Ag4VF7 (Cm)

The starting structure is that of Li4VF7 (F-43m), with Li replaced by Ag.

Method
VASP relaxed the atoms and the lattice in PBE+U, with PBE PAW potentials (F, V_pv, Ag), a 520 eV cutoff, Gaussian smearing of 0.05 eV, U = 3.25 eV on V d and 4×4×4 k-points along the computed cell's own vectors. r2SCAN was run once at that geometry, with no U, from the same starting spins. The spins are collinear and spin–orbit coupling is left out, so no moment has an orbital part. An atom's moment is the part within a sphere round it, so the atoms' moments needn't add up to the cell's. In a test, such moments on V to Ni lay typically 0.2 to 0.4 μB from measured ordered moments. In a test, a search of spin orders like the one below ended with antiparallel spins for three in four known antiferromagnets, and with parallel ones for seven in eight ferromagnets.

Computing times, on virtual CPUs of a shared Intel Xeon server
Method | k-points | Work | Runs | Total CPU time
PBE+U (VASP) | 4×4×4 | 1 cell of 12 atoms, relaxed | 12 | 9.5 h
r2SCAN (VASP) | 4×4×4 | 1 cell of 12 atoms, fixed geometry | 1 | 2.2 h
A total includes any relaxation, mostly from another method's geometry, and further runs for band edges, spin states, other properties or references, whose cells and meshes can differ.

The relaxed crystal lies within 0.1 Å of the higher symmetry F-43m. In a test of crystals so near a higher symmetry, about one in twenty had stopped over 1 meV per atom short of its minimum. The PBE+U formation energy is against the pure elements, each relaxed by the same method but with no U on V. It includes the fitted corrections of Wang et al. (2021) that the Materials Project uses: −0.462 eV for each F and −1.700 eV for each V. In a test on known compounds, such values lay typically 0.05 eV per atom from measured enthalpies, and over 0.18 in one case of ten. It doesn't show whether the crystal is stable against other compounds.

Results
Property | Method and value
Net spin moment of the 12-atom cell | PBE+U gives 2.00 μB, r2SCAN gives 1.97 μB
Formation energy | PBE+U gives −1.854 eV/atom
Volume | PBE+U gives 19.06 Å³ per atom

In PBE+U the state given has parallel spins, and a gap at the computed k-points. Its spins started with sizes of 3 μB on V. The crystal was first relaxed from a start with parallel spins, and two other patterns of signs were then tried at that geometry. The first state was taken further. The nearest other had antiparallel spins that cancel, and lay within 1 meV per atom of V of it, above or below. So small a difference leaves the true order open. While the symmetry was kept, the lowest of these states had partly filled d levels and no gap. So it was relaxed again with no symmetry, which lets the d orbitals fill otherwise. That lowered it by 68 meV per atom, and gave the structure and values here. The orders weren't compared again. Any distortions of under 0.02 Å were then averaged out. The crystal started in the space group F-43m and ended in Cm. That change may belong to this one state at 0 K, and need not be seen in a sample.

Structure
The crystal is monoclinic, Cm (No. 8), with a = 11.820 Å, b = 6.892 Å, c = 6.839 Å, β = 124.8°. These and the sites are of the conventional cell, and the computed one has 12 atoms.

Element | Site | Position | Spin moment in PBE+U (μB) | Spin moment in r2SCAN (μB)
F | 4b | 0.0020, 0.2960, 0.7056 | 0.00 | 0.00
F | 2a | 0.7043, 0, 0.6963 | 0.00 | 0.00
F | 4b | 0.4993, 0.2030, 0.2926 | 0.00 | 0.00
F | 2a | 0.2493, 0, 0.7493 | 0.00 | 0.00
F | 2a | 0.2956, 0, 0.2986 | 0.00 | 0.00
V | 2a | 0.4999, 0, 0.4990 | 1.89 | 1.87
Ag | 4b | 0.3888, 0.2807, 0.8888 | 0.00 | 0.00
Ag | 2a | 0.1099, 0, 0.8938 | 0.00 | 0.00
Ag | 2a | 0.1062, 0, 0.3289 | 0.00 | 0.00